Relaxed structures: InGaAs2

One point defect at a time was put into InGaAs2: Ga vacancy (site 4 of 4); Ga interstitial; As interstitial. The perfect cell has 32 atoms. Its lattice was held, and the atoms relaxed.

InGaAs2 (Pm), relaxed in PBEsol (GPAW):
{"group": "Pm", "cell": {"a": 9.912, "b": 4.145, "c": 9.931, "beta": 92.83}, "sites": [["As", "1a", 0.0284, 0, 0.347], ["As", "1a", 0.0978, 0, 0.7839], ["As", "1a", 0.5174, 0, 0.8532], ["As", "1a", 0.6153, 0, 0.2762], ["As", "1b", 0.2602, 0.5, 0.1044], ["As", "1b", 0.353, 0.5, 0.5016], ["As", "1b", 0.7608, 0.5, 0.5953], ["As", "1b", 0.8609, 0.5, 0.0333], ["Ga", "1a", 0.8398, 0, 0.1721], ["Ga", "1b", 0.0799, 0.5, 0.923], ["Ga", "1b", 0.1651, 0.5, 0.3265], ["Ga", "1b", 0.583, 0.5, 0.4119], ["In", "1a", 0.3279, 0, 0.6602], ["In", "1a", 0.4173, 0, 0.0893], ["In", "1a", 0.9168, 0, 0.5804], ["In", "1b", 0.6723, 0.5, 0.8378]]}

A neutral Ga vacancy (site 4 of 4) in InGaAs2 (Pm), 32-atom cell, relaxed in PBEsol (GPAW):
31
Lattice="0 -8.2892 0 9.9123 0 -0.0027 -0.4884 4.1446 9.9195" pbc="T T T"
As 8.491 -6.217 0.286
As 8.533 -2.072 0.334
In 3.987 -4.267 0.971
As 2.543 -2.072 1.031
In 3.987 0.122 0.971
As 2.203 -6.217 1.464
Ga 8.284 -4.154 1.721
Ga 8.284 0.009 1.721
As 5.971 -4.178 2.745
As 5.971 0.033 2.745
Ga 1.428 -2.072 3.231
As 0.28 -4.287 3.336
As 0.28 0.142 3.336
Ga 5.569 -2.072 4.048
Ga 5.53 -6.217 4.172
As 3.106 -6.217 4.749
As 3.252 -2.072 4.97
In 8.897 -4.187 5.669
In 8.897 0.042 5.669
As 7.329 -2.072 5.818
As 7.256 2.072 5.965
In 2.973 -4.236 6.479
In 2.973 0.091 6.479
As 0.631 -4.129 7.77
As 0.631 -0.015 7.77
In 6.264 -2.072 8.219
In 6.202 2.072 8.382
As 4.652 -4.107 8.514
As 4.652 -0.038 8.514
Ga 0.36 2.072 9.125
Ga 0.392 -2.072 9.235

A neutral Ga interstitial in InGaAs2 (Pm), 32-atom cell, relaxed in PBEsol (GPAW):
33
Lattice="0 -8.2892 0 9.9123 0 -0.0027 -0.4884 4.1446 9.9195" pbc="T T T"
As 8.537 -2.072 0.299
As 8.533 -6.217 0.363
In 4.075 -4.133 0.913
In 4.075 -0.012 0.913
As 2.509 -2.072 1.009
As 2.539 -6.217 1.089
Ga 8.251 -4.124 1.688
Ga 8.251 -0.021 1.688
As 5.987 -4.138 2.718
As 5.987 -0.007 2.718
Ga 1.439 -2.072 3.198
Ga 1.461 -6.217 3.27
As 0.099 -4.119 3.449
As 0.099 -0.026 3.449
Ga 5.541 -2.072 4.018
Ga 5.68 -6.217 4.057
As 3.24 -2.072 4.907
As 3.348 -6.217 4.954
In 8.724 -4.014 5.75
In 8.724 -0.13 5.75
Ga 0.703 2.072 5.943
As 7.313 2.072 5.909
As 7.073 -2.072 5.954
In 2.997 -4.097 6.533
In 2.997 -0.047 6.533
As 0.598 -4.085 7.771
As 0.598 -0.06 7.771
In 6.262 2.072 8.293
In 6.221 -2.072 8.415
As 4.707 -4.157 8.494
As 4.707 0.013 8.494
Ga 0.343 2.072 9.108
Ga 0.36 -2.072 9.226

A neutral As interstitial in InGaAs2 (Pm), 32-atom cell, relaxed in PBEsol (GPAW):
33
Lattice="0 -8.2892 0 9.9123 0 -0.0027 -0.4884 4.1446 9.9195" pbc="T T T"
As 8.484 -6.125 0.338
As 8.484 -2.043 0.337
In 4.073 -4.084 0.901
In 4.084 0.06 0.908
As 2.532 -6.148 1.101
As 2.531 -2.021 1.101
Ga 8.261 -4.084 1.74
Ga 8.227 0.06 1.652
As 5.992 -4.084 2.685
As 5.979 0.06 2.741
Ga 1.467 -6.144 3.296
Ga 1.467 -2.025 3.295
As 0.118 0.06 3.35
As 0.103 -4.084 3.506
Ga 5.596 -6.117 4.037
Ga 5.596 -2.051 4.036
As 3.306 -6.093 4.95
As 3.306 -2.075 4.949
In 8.626 0.059 5.526
In 8.877 -4.085 5.865
As 7.207 -2.072 5.902
As 7.208 2.191 5.902
In 3.111 0.06 6.435
In 2.87 -4.084 6.622
As 0.692 -1.188 7.028
As 0.691 1.31 7.027
As 0.57 -4.083 7.962
In 6.231 -1.999 8.311
In 6.232 2.119 8.311
As 4.708 -4.084 8.489
As 4.684 0.06 8.484
Ga 0.328 -2.016 9.278
Ga 0.327 2.138 9.277
